Relaxed structures: Hf3Nb4C3N4

A uniaxial stress strained Hf3Nb4C3N4 along [010]. Positive strain is tensile. Indices refer to the conventional cell of the ordered crystal (Cm). The atoms and the rest of the lattice relaxed, so that the only stress is the imposed one.

Hf3Nb4C3N4 (Cm), relaxed in PBEsol (VASP):
{"group": "Cm", "cell": {"a": 10.49, "b": 3.169, "c": 9.439, "beta": 95.67}, "sites": [["C", "2a", 0.2862, 0, 0.1396], ["C", "2a", 0.3604, 0.5, 0.4296], ["C", "2a", 0.4966, 0.5, 0], ["Hf", "2a", 0.0017, 0.5, 0.5021], ["Hf", "2a", 0.142, 0.5, 0.0697], ["Hf", "2a", 0.218, 0, 0.3578], ["N", "2a", 0.0736, 0.5, 0.2882], ["N", "2a", 0.1475, 0, 0.5763], ["N", "2a", 0.208, 0.5, 0.8529], ["N", "2a", 0.4291, 0, 0.7134], ["Nb", "2a", 0.0602, 0, 0.7897], ["Nb", "2a", 0.2919, 0.5, 0.643], ["Nb", "2a", 0.3601, 0, 0.9272], ["Nb", "2a", 0.4247, 0.5, 0.2105]]}

Hf3Nb4C3N4 (Cm), -1% uniaxial strain along [010], relaxed in r2SCAN (VASP):
{"group": "Cm", "cell": {"a": 10.602, "b": 3.16, "c": 9.511, "beta": 95.44}, "sites": [["C", "2a", 0.2858, 0, 0.1398], ["C", "2a", 0.3605, 0.5, 0.4298], ["C", "2a", 0.4982, 0.5, 0.0015], ["Hf", "2a", 0.0012, 0.5, 0.5008], ["Hf", "2a", 0.1429, 0.5, 0.0698], ["Hf", "2a", 0.2192, 0, 0.3577], ["N", "2a", 0.0754, 0.5, 0.2893], ["N", "2a", 0.1463, 0, 0.5753], ["N", "2a", 0.2064, 0.5, 0.8525], ["N", "2a", 0.4288, 0, 0.7118], ["Nb", "2a", 0.056, 0, 0.7912], ["Nb", "2a", 0.293, 0.5, 0.6432], ["Nb", "2a", 0.3619, 0, 0.928], ["Nb", "2a", 0.4242, 0.5, 0.2094]]}

Hf3Nb4C3N4 (Cm), -1% uniaxial strain along [010], relaxed in PBEsol (VASP):
{"group": "Cm", "cell": {"a": 10.528, "b": 3.137, "c": 9.452, "beta": 95.53}, "sites": [["C", "2a", 0.2863, 0, 0.1396], ["C", "2a", 0.3603, 0.5, 0.4295], ["C", "2a", 0.4965, 0.5, 0], ["Hf", "2a", 0.0016, 0.5, 0.5022], ["Hf", "2a", 0.142, 0.5, 0.0697], ["Hf", "2a", 0.218, 0, 0.3578], ["N", "2a", 0.0734, 0.5, 0.2882], ["N", "2a", 0.1471, 0, 0.576], ["N", "2a", 0.2085, 0.5, 0.8533], ["N", "2a", 0.4291, 0, 0.7133], ["Nb", "2a", 0.0614, 0, 0.7902], ["Nb", "2a", 0.2908, 0.5, 0.6426], ["Nb", "2a", 0.3602, 0, 0.9271], ["Nb", "2a", 0.4248, 0.5, 0.2104]]}

Hf3Nb4C3N4 (Cm), -0.5% uniaxial strain along [010], relaxed in r2SCAN (VASP):
{"group": "Cm", "cell": {"a": 10.585, "b": 3.176, "c": 9.504, "beta": 95.49}, "sites": [["C", "2a", 0.2857, 0, 0.1397], ["C", "2a", 0.3606, 0.5, 0.4299], ["C", "2a", 0.4982, 0.5, 0.0013], ["Hf", "2a", 0.0013, 0.5, 0.5008], ["Hf", "2a", 0.1428, 0.5, 0.0697], ["Hf", "2a", 0.2191, 0, 0.3577], ["N", "2a", 0.0755, 0.5, 0.2893], ["N", "2a", 0.1464, 0, 0.5754], ["N", "2a", 0.2063, 0.5, 0.8524], ["N", "2a", 0.4288, 0, 0.7119], ["Nb", "2a", 0.0557, 0, 0.7909], ["Nb", "2a", 0.2934, 0.5, 0.6434], ["Nb", "2a", 0.3618, 0, 0.9281], ["Nb", "2a", 0.4242, 0.5, 0.2094]]}

Hf3Nb4C3N4 (Cm), -0.5% uniaxial strain along [010], relaxed in PBEsol (VASP):
{"group": "Cm", "cell": {"a": 10.51, "b": 3.153, "c": 9.446, "beta": 95.6}, "sites": [["C", "2a", 0.2862, 0, 0.1396], ["C", "2a", 0.3603, 0.5, 0.4296], ["C", "2a", 0.4966, 0.5, 0], ["Hf", "2a", 0.0016, 0.5, 0.5021], ["Hf", "2a", 0.142, 0.5, 0.0697], ["Hf", "2a", 0.218, 0, 0.3578], ["N", "2a", 0.0735, 0.5, 0.2882], ["N", "2a", 0.1473, 0, 0.5762], ["N", "2a", 0.2082, 0.5, 0.8531], ["N", "2a", 0.4292, 0, 0.7133], ["Nb", "2a", 0.0607, 0, 0.7899], ["Nb", "2a", 0.2914, 0.5, 0.6429], ["Nb", "2a", 0.3601, 0, 0.9271], ["Nb", "2a", 0.4248, 0.5, 0.2104]]}

Hf3Nb4C3N4 (Cm), +0.5% uniaxial strain along [010], relaxed in r2SCAN (VASP):
{"group": "Cm", "cell": {"a": 10.552, "b": 3.208, "c": 9.491, "beta": 95.59}, "sites": [["C", "2a", 0.2856, 0, 0.1397], ["C", "2a", 0.3605, 0.5, 0.43], ["C", "2a", 0.4983, 0.5, 0.0011], ["Hf", "2a", 0.0013, 0.5, 0.5007], ["Hf", "2a", 0.1427, 0.5, 0.0697], ["Hf", "2a", 0.219, 0, 0.3576], ["N", "2a", 0.0756, 0.5, 0.2892], ["N", "2a", 0.1467, 0, 0.5756], ["N", "2a", 0.2062, 0.5, 0.8523], ["N", "2a", 0.4288, 0, 0.712], ["Nb", "2a", 0.0554, 0, 0.7904], ["Nb", "2a", 0.2941, 0.5, 0.6436], ["Nb", "2a", 0.3619, 0, 0.9284], ["Nb", "2a", 0.4241, 0.5, 0.2096]]}

Hf3Nb4C3N4 (Cm), +0.5% uniaxial strain along [010], relaxed in PBEsol (VASP):
{"group": "Cm", "cell": {"a": 10.474, "b": 3.184, "c": 9.433, "beta": 95.74}, "sites": [["C", "2a", 0.2861, 0, 0.1396], ["C", "2a", 0.3604, 0.5, 0.4297], ["C", "2a", 0.4966, 0.5, 0.9999], ["Hf", "2a", 0.0017, 0.5, 0.502], ["Hf", "2a", 0.1419, 0.5, 0.0697], ["Hf", "2a", 0.2179, 0, 0.3578], ["N", "2a", 0.0737, 0.5, 0.2882], ["N", "2a", 0.1477, 0, 0.5765], ["N", "2a", 0.2078, 0.5, 0.8527], ["N", "2a", 0.4292, 0, 0.7134], ["Nb", "2a", 0.0595, 0, 0.7894], ["Nb", "2a", 0.2925, 0.5, 0.6434], ["Nb", "2a", 0.3601, 0, 0.9272], ["Nb", "2a", 0.4247, 0.5, 0.2105]]}

Hf3Nb4C3N4 (Cm), +1% uniaxial strain along [010], relaxed in r2SCAN (VASP):
{"group": "Cm", "cell": {"a": 10.535, "b": 3.224, "c": 9.484, "beta": 95.64}, "sites": [["C", "2a", 0.2855, 0, 0.1397], ["C", "2a", 0.3605, 0.5, 0.4301], ["C", "2a", 0.4983, 0.5, 0.001], ["Hf", "2a", 0.0013, 0.5, 0.5007], ["Hf", "2a", 0.1427, 0.5, 0.0697], ["Hf", "2a", 0.2189, 0, 0.3576], ["N", "2a", 0.0757, 0.5, 0.2893], ["N", "2a", 0.1467, 0, 0.5755], ["N", "2a", 0.2061, 0.5, 0.8523], ["N", "2a", 0.4289, 0, 0.7119], ["Nb", "2a", 0.0552, 0, 0.7901], ["Nb", "2a", 0.2944, 0.5, 0.644], ["Nb", "2a", 0.3619, 0, 0.9284], ["Nb", "2a", 0.424, 0.5, 0.2096]]}

Hf3Nb4C3N4 (Cm), +1% uniaxial strain along [010], relaxed in PBEsol (VASP):
{"group": "Cm", "cell": {"a": 10.456, "b": 3.2, "c": 9.427, "beta": 95.8}, "sites": [["C", "2a", 0.2861, 0, 0.1396], ["C", "2a", 0.3604, 0.5, 0.4297], ["C", "2a", 0.4967, 0.5, 0.9999], ["Hf", "2a", 0.0018, 0.5, 0.502], ["Hf", "2a", 0.1419, 0.5, 0.0696], ["Hf", "2a", 0.2178, 0, 0.3577], ["N", "2a", 0.0738, 0.5, 0.2882], ["N", "2a", 0.1479, 0, 0.5767], ["N", "2a", 0.2076, 0.5, 0.8526], ["N", "2a", 0.4291, 0, 0.7134], ["Nb", "2a", 0.0591, 0, 0.7892], ["Nb", "2a", 0.293, 0.5, 0.6435], ["Nb", "2a", 0.3601, 0, 0.9273], ["Nb", "2a", 0.4247, 0.5, 0.2106]]}

Hf3Nb4C3N4 (Cm), +1% uniaxial strain along [010], other dimensions held, relaxed in r2SCAN (VASP):
{"group": "Cm", "cell": {"a": 10.568, "b": 3.224, "c": 9.498, "beta": 95.54}, "sites": [["C", "2a", 0.2855, 0, 0.1397], ["C", "2a", 0.3605, 0.5, 0.4301], ["C", "2a", 0.4984, 0.5, 0.0011], ["Hf", "2a", 0.0012, 0.5, 0.5005], ["Hf", "2a", 0.1428, 0.5, 0.0697], ["Hf", "2a", 0.219, 0, 0.3577], ["N", "2a", 0.0758, 0.5, 0.2894], ["N", "2a", 0.1466, 0, 0.5755], ["N", "2a", 0.206, 0.5, 0.8522], ["N", "2a", 0.4288, 0, 0.7119], ["Nb", "2a", 0.0549, 0, 0.7902], ["Nb", "2a", 0.2944, 0.5, 0.6439], ["Nb", "2a", 0.3621, 0, 0.9286], ["Nb", "2a", 0.4239, 0.5, 0.2095]]}

Hf3Nb4C3N4 (Cm), +1% uniaxial strain along [010], other dimensions held, relaxed in PBEsol (VASP):
{"group": "Cm", "cell": {"a": 10.49, "b": 3.2, "c": 9.439, "beta": 95.67}, "sites": [["C", "2a", 0.2861, 0, 0.1396], ["C", "2a", 0.3604, 0.5, 0.4298], ["C", "2a", 0.4967, 0.5, 0.9999], ["Hf", "2a", 0.0016, 0.5, 0.5018], ["Hf", "2a", 0.142, 0.5, 0.0696], ["Hf", "2a", 0.218, 0, 0.3578], ["N", "2a", 0.0738, 0.5, 0.2882], ["N", "2a", 0.1479, 0, 0.5767], ["N", "2a", 0.2075, 0.5, 0.8526], ["N", "2a", 0.4292, 0, 0.7133], ["Nb", "2a", 0.0589, 0, 0.7892], ["Nb", "2a", 0.293, 0.5, 0.6438], ["Nb", "2a", 0.3604, 0, 0.9273], ["Nb", "2a", 0.4246, 0.5, 0.2104]]}
